Relaxed structures: Mg3Pt3Al2

One point defect at a time was put into Mg3Pt3Al2: Al vacancy; Mg-on-Pt antisite; Pt interstitial. The perfect cell has 32 atoms. Its lattice was held, and the atoms relaxed.

Mg3Pt3Al2 (P63/mcm), relaxed in BEEF-vdW (VASP):
{"group": "P6_3/mcm", "cell": {"a": 7.708, "c": 5.301}, "sites": [["Al", "4d", "1/3", "2/3", 0], ["Mg", "6g", 0, 0.2469, 0.25], ["Pt", "6g", 0, 0.4019, 0.75]]}

A neutral Al vacancy in Mg3Pt3Al2 (P63/mcm), 32-atom cell, relaxed in r2SCAN (VASP):
{"group": "P312", "cell": {"a": 7.606, "c": 10.506}, "sites": [["Al", "1d", "1/3", "2/3", 0.5], ["Al", "1e", "2/3", "1/3", 0], ["Al", "1f", "2/3", "1/3", 0.5], ["Al", "2h", "1/3", "2/3", 0.2318], ["Al", "2i", "2/3", "1/3", 0.2508], ["Mg", "6l", 0.0052, 0.2557, 0.1216], ["Mg", "6l", 0.2496, 0.002, 0.6243], ["Pt", "6l", 0.0038, 0.4048, 0.3734], ["Pt", "6l", 0.4035, 0.0093, 0.8723]]}

A neutral Al vacancy in Mg3Pt3Al2 (P63/mcm), 32-atom cell, relaxed in PBEsol (VASP):
{"group": "P312", "cell": {"a": 7.607, "c": 10.462}, "sites": [["Al", "1d", "1/3", "2/3", 0.5], ["Al", "1e", "2/3", "1/3", 0], ["Al", "1f", "2/3", "1/3", 0.5], ["Al", "2h", "1/3", "2/3", 0.2299], ["Al", "2i", "2/3", "1/3", 0.2507], ["Mg", "6l", 0.0054, 0.2527, 0.1219], ["Mg", "6l", 0.2471, 0.002, 0.6246], ["Pt", "6l", 0.0039, 0.4077, 0.3732], ["Pt", "6l", 0.4066, 0.0093, 0.8734]]}

A neutral Al vacancy in Mg3Pt3Al2 (P63/mcm), 32-atom cell, relaxed in BEEF-vdW (VASP):
{"group": "P312", "cell": {"a": 7.708, "c": 10.602}, "sites": [["Al", "1d", "1/3", "2/3", 0.5], ["Al", "1e", "2/3", "1/3", 0], ["Al", "1f", "2/3", "1/3", 0.5], ["Al", "2h", "1/3", "2/3", 0.232], ["Al", "2i", "2/3", "1/3", 0.2507], ["Mg", "6l", 0.0046, 0.2526, 0.1222], ["Mg", "6l", 0.2475, 0.0016, 0.6244], ["Pt", "6l", 0.0034, 0.4043, 0.3737], ["Pt", "6l", 0.4035, 0.0087, 0.8727]]}

A neutral Mg-on-Pt antisite in Mg3Pt3Al2 (P63/mcm), 32-atom cell, relaxed in r2SCAN (VASP):
{"group": "Amm2", "cell": {"a": 10.506, "b": 13.174, "c": 7.606}, "sites": [["Al", "8f", 0.1289, 0.1812, 0.4935], ["Al", "8f", 0.3755, 0.1644, 0.4957], ["Mg", "2a", 0, 0, 0.2237], ["Mg", "2a", 0, 0, 0.58], ["Mg", "2b", 0.5, 0, 0.248], ["Mg", "4c", 0.2628, 0, 0.7639], ["Mg", "4d", 0, 0.1243, 0.8849], ["Mg", "4e", 0.5, 0.1248, 0.8791], ["Mg", "8f", 0.2525, 0.1232, 0.1289], ["Pt", "2b", 0.5, 0, 0.5967], ["Pt", "4c", 0.2317, 0, 0.4165], ["Pt", "4d", 0, 0.2033, 0.2026], ["Pt", "4e", 0.5, 0.2012, 0.2033], ["Pt", "8f", 0.2521, 0.1979, 0.7946]]}

A neutral Mg-on-Pt antisite in Mg3Pt3Al2 (P63/mcm), 32-atom cell, relaxed in PBEsol (VASP):
{"group": "Amm2", "cell": {"a": 10.462, "b": 13.176, "c": 7.607}, "sites": [["Al", "8f", 0.1288, 0.1808, 0.4928], ["Al", "8f", 0.3755, 0.1645, 0.4954], ["Mg", "2a", 0, 0, 0.2253], ["Mg", "2a", 0, 0, 0.5824], ["Mg", "2b", 0.5, 0, 0.2463], ["Mg", "4c", 0.2629, 0, 0.7656], ["Mg", "4d", 0, 0.1233, 0.8866], ["Mg", "4e", 0.5, 0.1239, 0.88], ["Mg", "8f", 0.2523, 0.1224, 0.1279], ["Pt", "2b", 0.5, 0, 0.5949], ["Pt", "4c", 0.2329, 0, 0.4178], ["Pt", "4d", 0, 0.2045, 0.2033], ["Pt", "4e", 0.5, 0.2024, 0.2037], ["Pt", "8f", 0.2522, 0.1987, 0.7932]]}

A neutral Mg-on-Pt antisite in Mg3Pt3Al2 (P63/mcm), 32-atom cell, relaxed in BEEF-vdW (VASP):
{"group": "Amm2", "cell": {"a": 10.602, "b": 13.351, "c": 7.708}, "sites": [["Al", "8f", 0.1246, 0.1646, 0.4965], ["Al", "8f", 0.3717, 0.1807, 0.4945], ["Mg", "2a", 0, 0, 0.2464], ["Mg", "2b", 0.5, 0, 0.2218], ["Mg", "2b", 0.5, 0, 0.5805], ["Mg", "4c", 0.2386, 0, 0.7651], ["Mg", "4d", 0, 0.1239, 0.8792], ["Mg", "4e", 0.5, 0.1231, 0.8837], ["Mg", "8f", 0.2477, 0.1223, 0.1277], ["Pt", "2a", 0, 0, 0.5965], ["Pt", "4c", 0.2682, 0, 0.4155], ["Pt", "4d", 0, 0.2008, 0.2031], ["Pt", "4e", 0.5, 0.2023, 0.2023], ["Pt", "8f", 0.2479, 0.1982, 0.7956]]}

A neutral Pt interstitial in Mg3Pt3Al2 (P63/mcm), 32-atom cell, relaxed in r2SCAN (VASP):
{"group": "P-31m", "cell": {"a": 7.606, "c": 10.506}, "sites": [["Al", "2c", "1/3", "2/3", 0], ["Al", "2d", "1/3", "2/3", 0.5], ["Al", "4h", "1/3", "2/3", 0.2496], ["Mg", "6k", 0, 0.2487, 0.6217], ["Mg", "6k", 0, 0.2678, 0.1404], ["Pt", "1a", 0, 0, 0], ["Pt", "6k", 0, 0.3946, 0.8767], ["Pt", "6k", 0, 0.4035, 0.377]]}

A neutral Pt interstitial in Mg3Pt3Al2 (P63/mcm), 32-atom cell, relaxed in PBEsol (VASP):
{"group": "P-31m", "cell": {"a": 7.607, "c": 10.462}, "sites": [["Al", "2c", "1/3", "2/3", 0], ["Al", "2d", "1/3", "2/3", 0.5], ["Al", "4h", "1/3", "2/3", 0.2495], ["Mg", "6k", 0, 0.2459, 0.6223], ["Mg", "6k", 0, 0.2666, 0.1412], ["Pt", "1a", 0, 0, 0], ["Pt", "6k", 0, 0.3958, 0.8771], ["Pt", "6k", 0, 0.4063, 0.3773]]}

A neutral Pt interstitial in Mg3Pt3Al2 (P63/mcm), 32-atom cell, relaxed in BEEF-vdW (VASP):
{"group": "P-31m", "cell": {"a": 7.708, "c": 10.602}, "sites": [["Al", "2c", "1/3", "2/3", 0], ["Al", "2d", "1/3", "2/3", 0.5], ["Al", "4h", "1/3", "2/3", 0.2496], ["Mg", "6k", 0, 0.2462, 0.6227], ["Mg", "6k", 0, 0.268, 0.1412], ["Pt", "1a", 0, 0, 0], ["Pt", "6k", 0, 0.3941, 0.8769], ["Pt", "6k", 0, 0.4037, 0.3777]]}
